Relaxed structures: ZrWMoS6

Sheets with different numbers of layers were taken from layered ZrWMoS6, stacked as in the bulk. Each sheet stands free in vacuum, and its atoms and in-plane lattice relaxed.

ZrWMoS6 (Cm), relaxed in rVV10 (our DFT code):
{"group": "Cm", "cell": {"a": 12.421, "b": 3.331, "c": 9.849, "beta": 119.08}, "sites": [["Mo", "2a", 0.4931, 0.5, 0.988], ["S", "2a", 0.0609, 0.5, 0.8626], ["S", "2a", 0.175, 0.5, 0.5994], ["S", "2a", 0.2184, 0, 0.1753], ["S", "2a", 0.3303, 0, 0.921], ["S", "2a", 0.3957, 0.5, 0.5405], ["S", "2a", 0.4859, 0.5, 0.2372], ["W", "2a", 0.3438, 0, 0.6864], ["Zr", "2a", 0.1607, 0.5, 0.3236]]}

ZrWMoS6 (Cm), relaxed in r2SCAN+D3(BJ) (our DFT code):
{"group": "Cm", "cell": {"a": 12.376, "b": 3.287, "c": 9.763, "beta": 119.47}, "sites": [["Mo", "2a", 0.4929, 0.5, 0.9875], ["S", "2a", 0.0598, 0.5, 0.8631], ["S", "2a", 0.1766, 0.5, 0.5996], ["S", "2a", 0.217, 0, 0.1749], ["S", "2a", 0.3315, 0, 0.9208], ["S", "2a", 0.3948, 0.5, 0.5418], ["S", "2a", 0.4865, 0.5, 0.2358], ["W", "2a", 0.3442, 0, 0.6875], ["Zr", "2a", 0.1606, 0.5, 0.3231]]}

ZrWMoS6 (Cm), relaxed in r2SCAN+rVV10 (our DFT code):
{"group": "Cm", "cell": {"a": 12.445, "b": 3.291, "c": 9.791, "beta": 119.62}, "sites": [["Mo", "2a", 0.007, 0, 0.0125], ["S", "2a", 0.0129, 0, 0.7643], ["S", "2a", 0.1057, 0, 0.458], ["S", "2a", 0.1679, 0.5, 0.0794], ["S", "2a", 0.2835, 0.5, 0.8251], ["S", "2a", 0.3229, 0, 0.4004], ["S", "2a", 0.4408, 0, 0.1369], ["W", "2a", 0.1558, 0.5, 0.3125], ["Zr", "2a", 0.3394, 0, 0.6769]]}

A sheet of ZrWMoS6 (Cm), 1 layer, relaxed in HSE06+D3 (VASP):
9
Lattice="8.7107 0.0006 0 -0.6126 3.2082 0 0 0 16.228" pbc="T T F"
S 1.716 0.328 6.507
S 7.502 1.432 6.539
S 4.496 2.521 6.606
W 5.791 1.106 8.107
Zr 2.387 2.118 8.107
Mo 7.99 3.188 8.107
S 4.496 2.521 9.607
S 1.716 0.328 9.706
S 7.502 1.432 9.674

A sheet of ZrWMoS6 (Cm), 1 layer, relaxed in rVV10 (our DFT code):
9
Lattice="8.8681 -0.0024 0 -0.6247 3.272 0 0 0 16.228" pbc="T T F"
S 1.761 0.336 6.486
S 7.632 1.457 6.511
S 4.567 2.568 6.576
W 5.879 1.123 8.106
Zr 2.444 2.162 8.107
Mo 8.137 3.249 8.107
S 4.567 2.568 9.637
S 1.761 0.336 9.727
S 7.632 1.457 9.702

A sheet of ZrWMoS6 (Cm), 1 layer, relaxed in r2SCAN+D3(BJ) (our DFT code):
9
Lattice="8.7709 -0.0011 0 -0.6174 3.2336 0 0 0 16.228" pbc="T T F"
S 1.735 0.331 6.506
S 7.549 1.441 6.533
S 4.524 2.54 6.598
W 5.821 1.111 8.107
Zr 2.416 2.137 8.107
Mo 8.045 3.212 8.107
S 4.524 2.54 9.615
S 1.735 0.331 9.707
S 7.549 1.441 9.68

A sheet of ZrWMoS6 (Cm), 1 layer, relaxed in r2SCAN+rVV10 (our DFT code):
9
Lattice="8.7705 -0.001 0 -0.6173 3.2333 0 0 0 16.228" pbc="T T F"
S 1.734 0.331 6.505
S 7.548 1.441 6.533
S 4.524 2.539 6.597
W 5.82 1.111 8.107
Zr 2.416 2.137 8.107
Mo 8.045 3.212 8.107
S 4.524 2.539 9.616
S 1.734 0.331 9.708
S 7.548 1.441 9.68

A sheet of ZrWMoS6 (Cm), 2 layers, relaxed in HSE06+D3 (VASP):
18
Lattice="8.7078 0.0011 0 -0.6122 3.2062 0 0 0 22.3536" pbc="T T F"
S 1.711 0.327 6.433
S 7.502 1.432 6.475
S 4.5 2.521 6.538
W 5.791 1.106 8.043
Zr 2.39 2.118 8.031
Mo 7.99 3.187 8.043
S 4.491 2.519 9.537
S 1.726 0.33 9.63
S 7.5 1.432 9.609
S 0.438 1.745 12.715
S 6.221 2.849 12.729
S 3.816 0.729 12.796
Zr 1.718 0.328 14.311
Mo 7.317 1.397 14.299
W 4.506 2.522 14.289
S 3.83 0.731 15.797
S 0.427 1.743 15.909
S 6.213 2.848 15.864

A sheet of ZrWMoS6 (Cm), 2 layers, relaxed in rVV10 (our DFT code):
18
Lattice="8.8735 -0.0014 0 -0.6248 3.2721 0 0 0 22.3536" pbc="T T F"
S 1.748 0.334 6.471
S 7.632 1.457 6.513
S 4.571 2.569 6.57
W 5.876 1.122 8.108
Zr 2.445 2.163 8.088
Mo 8.14 3.25 8.109
S 4.558 2.566 9.632
S 1.771 0.338 9.71
S 7.63 1.457 9.7
S 0.469 1.785 12.639
S 6.341 2.906 12.637
S 3.882 0.741 12.697
Mo 7.467 1.426 14.236
W 4.578 2.57 14.22
Zr 1.774 0.339 14.258
S 3.903 0.745 15.762
S 6.329 2.904 15.825
S 0.451 1.782 15.872

A sheet of ZrWMoS6 (Cm), 2 layers, relaxed in r2SCAN+D3(BJ) (our DFT code):
18
Lattice="8.7691 -0.0001 0 -0.6169 3.231 0 0 0 22.3536" pbc="T T F"
S 1.726 0.33 6.502
S 7.547 1.441 6.541
S 4.527 2.539 6.6
W 5.819 1.111 8.115
Zr 2.417 2.136 8.1
Mo 8.044 3.21 8.115
S 4.516 2.537 9.617
S 1.744 0.333 9.7
S 7.544 1.44 9.685
S 0.451 1.76 12.649
S 3.841 0.733 12.713
S 6.263 2.87 12.652
Zr 1.747 0.334 14.245
Mo 7.371 1.407 14.229
W 4.529 2.539 14.214
S 3.859 0.737 15.732
S 0.437 1.758 15.841
S 6.252 2.868 15.797

A sheet of ZrWMoS6 (Cm), 2 layers, relaxed in r2SCAN+rVV10 (our DFT code):
18
Lattice="8.7735 -0.0001 0 -0.6172 3.2328 0 0 0 22.3536" pbc="T T F"
S 1.726 0.33 6.485
S 7.549 1.441 6.525
S 4.529 2.54 6.584
W 5.821 1.111 8.099
Zr 2.418 2.137 8.084
Mo 8.047 3.212 8.099
S 4.518 2.538 9.603
S 1.745 0.333 9.686
S 7.547 1.441 9.671
S 3.844 0.734 12.728
S 0.452 1.762 12.662
S 6.266 2.872 12.667
Mo 7.376 1.408 14.244
W 4.532 2.541 14.23
Zr 1.748 0.334 14.262
S 3.862 0.737 15.749
S 6.256 2.87 15.813
S 0.438 1.759 15.858
